Relaxed structures: Hf2ZrO6

Hydrostatic pressure was applied to Hf2ZrO6. The atoms and the lattice relaxed at each pressure.

Hf2ZrO6 (P-3m1), at 2.5 GPa, relaxed in PBEsol:
{"group": "P-3m1", "cell": {"a": 3.56, "c": 8.721}, "sites": [["Hf", "2d", "1/3", "2/3", 0.6661], ["O", "2c", 0, 0, 0.2513], ["O", "2d", "1/3", "2/3", 0.4169], ["O", "2d", "1/3", "2/3", 0.9156], ["Zr", "1a", 0, 0, 0]]}

Hf2ZrO6 (P-3m1), at 5 GPa, relaxed in PBEsol:
{"group": "P-3m1", "cell": {"a": 3.549, "c": 8.695}, "sites": [["Hf", "2d", "1/3", "2/3", 0.6661], ["O", "2c", 0, 0, 0.2512], ["O", "2d", "1/3", "2/3", 0.4169], ["O", "2d", "1/3", "2/3", 0.9156], ["Zr", "1a", 0, 0, 0]]}

Hf2ZrO6 (P-3m1), at 10 GPa, relaxed in PBEsol:
{"group": "P-3m1", "cell": {"a": 3.529, "c": 8.645}, "sites": [["Hf", "2d", "1/3", "2/3", 0.6661], ["O", "2c", 0, 0, 0.2512], ["O", "2d", "1/3", "2/3", 0.4168], ["O", "2d", "1/3", "2/3", 0.9156], ["Zr", "1a", 0, 0, 0]]}
